Relaxed structures: NbTa4Mo

In NbTa4Mo, a fraction x of the Nb atoms was replaced by Ti. Every composition used one cell of 12 atoms with 2 of these sites, and the atoms and the lattice relaxed.

NbTa4Mo (P-1), relaxed in r2SCAN:
{"group": "P-1", "cell": {"a": 4.613, "b": 5.434, "c": 5.442, "alpha": 95.2, "beta": 115.05, "gamma": 115.09}, "sites": [["Mo", "1h", 0.5, 0.5, 0.5], ["Nb", "1a", 0, 0, 0], ["Ta", "2i", 0.1533, 0.4925, 0.814], ["Ta", "2i", 0.3485, 0.021, 0.6753]]}

NbTa4Mo (P-1), relaxed in PBEsol:
{"group": "P-1", "cell": {"a": 4.593, "b": 5.387, "c": 5.393, "alpha": 95.08, "beta": 115.14, "gamma": 115.12}, "sites": [["Mo", "1h", 0.5, 0.5, 0.5], ["Nb", "1a", 0, 0, 0], ["Ta", "2i", 0.1551, 0.4935, 0.8169], ["Ta", "2i", 0.3456, 0.0176, 0.674]]}

TiNbTa8Mo2 (P-1), relaxed in PBEsol:
{"group": "P-1", "cell": {"a": 5.382, "b": 5.382, "c": 7.27, "alpha": 97.59, "beta": 97.95, "gamma": 95.32}, "sites": [["Mo", "2i", 0.2497, 0.2499, 0.7492], ["Nb", "1h", 0.5, 0.5, 0.5], ["Ta", "2i", 0.0019, 0.3466, 0.3271], ["Ta", "2i", 0.2377, 0.9165, 0.419], ["Ta", "2i", 0.261, 0.5803, 0.076], ["Ta", "2i", 0.4955, 0.8478, 0.8275], ["Ti", "1a", 0, 0, 0]]}

TiNbTa8Mo2 (P-1), relaxed in HSE06:
{"group": "P-1", "cell": {"a": 5.423, "b": 5.437, "c": 7.332, "alpha": 98.46, "beta": 97.94, "gamma": 95.19}, "sites": [["Mo", "2i", 0.25, 0.2495, 0.7483], ["Nb", "1h", 0.5, 0.5, 0.5], ["Ta", "2i", 0.0839, 0.7658, 0.5794], ["Ta", "2i", 0.1473, 0.5065, 0.176], ["Ta", "2i", 0.3538, 0.0024, 0.324], ["Ta", "2i", 0.4201, 0.7348, 0.9275], ["Ti", "1a", 0, 0, 0]]}

TiTa4Mo (P-1), relaxed in r2SCAN:
{"group": "P-1", "cell": {"a": 4.621, "b": 5.401, "c": 5.426, "alpha": 62.97, "beta": 64.83, "gamma": 64.78}, "sites": [["Mo", "1g", 0, 0.5, 0.5], ["Ta", "2i", 0.3217, 0.0255, 0.3313], ["Ta", "2i", 0.3415, 0.5014, 0.8153], ["Ti", "1a", 0, 0, 0]]}

TiTa4Mo (P-1), relaxed in PBEsol:
{"group": "P-1", "cell": {"a": 4.591, "b": 5.361, "c": 5.379, "alpha": 62.9, "beta": 64.81, "gamma": 64.75}, "sites": [["Mo", "1g", 0, 0.5, 0.5], ["Ta", "2i", 0.3233, 0.0219, 0.3317], ["Ta", "2i", 0.3406, 0.5005, 0.8176], ["Ti", "1a", 0, 0, 0]]}

TiTa4Mo (P-1), relaxed in HSE06:
{"group": "P-1", "cell": {"a": 4.614, "b": 5.405, "c": 5.433, "alpha": 95.15, "beta": 115.12, "gamma": 115.22}, "sites": [["Mo", "1h", 0.5, 0.5, 0.5], ["Ta", "2i", 0.1548, 0.4969, 0.8121], ["Ta", "2i", 0.3503, 0.0315, 0.6696], ["Ti", "1a", 0, 0, 0]]}
